Crystal record: Fe2MnNi3B6 (Amm2)

This crystal was derived from Fe2CoNi3B6 (Amm2; itself made from NiB by substitution) by replacing Co by Mn.

How was it computed?
VASP relaxed the cell in PBEsol, with PBE PAW potentials (B, Mn_pv, Fe, Ni), a 520 eV cutoff, Gaussian smearing of 0.1 eV. A copy was also relaxed with the machine-learned potential SevenNet-0.

Computing times, on virtual CPUs of a shared server
Method | k-points | Work | Runs | Total CPU time
PBEsol (VASP) | 11×6×6 | 3 cells of 12 atoms, relaxed | 28 | 3.2 h
SevenNet-0 | n/a | 3 cells of 12 atoms, relaxed, some with phonons and elastic constants | 179 | 2.2 min
This crystal was computed as one of a series. A total includes any relaxation, mostly from another method's geometry, and further runs for band edges, spin states, other properties or references, whose cells and meshes can differ.

The formation energy's elemental references include antiferromagnetic fcc Mn. The density of states is a broadened average over interpolated bands, and can be 20% or more from the value at the Fermi level itself. The spins were started parallel, and another order may lie lower.

Where are the atoms?
The crystal is orthorhombic (Amm2). Its primitive cell in fractional coordinates:
a, b, c = 2.987, 5.632, 5.632 Å; α, β, γ = 99.69°, 90°, 90°
B 0 0.238 0.9042
B 0.5 0.0943 0.7604
B 0 0.9042 0.238
B 0.5 0.7604 0.0943
B 0 0.5713 0.5713
B 0.5 0.4263 0.4263
Fe 0 0.5249 0.1938
Fe 0 0.1938 0.5249
Mn 0 0.8606 0.8606
Ni 0.5 0.8082 0.475
Ni 0.5 0.475 0.8082
Ni 0.5 0.143 0.143

What does the calculation predict?
Property | PBEsol | SevenNet-0
Formation energy (eV/atom) | −0.408 | −0.314
Spin moment per atom (μB) | 0.18 | n/a
Volume per atom (Å³) | 7.78 | 8.10
Bulk modulus (GPa) | n/a | 219
Density of states within 0.4 eV of E_F (states/eV per atom) | 0.47 | n/a

It has no band gap in PBEsol, and the states at the Fermi level are mainly Fe d, Mn d and Ni d.

What is known of its stability?
At 0 K, SevenNet-0 finds no imaginary vibration in a supercell of 24 atoms.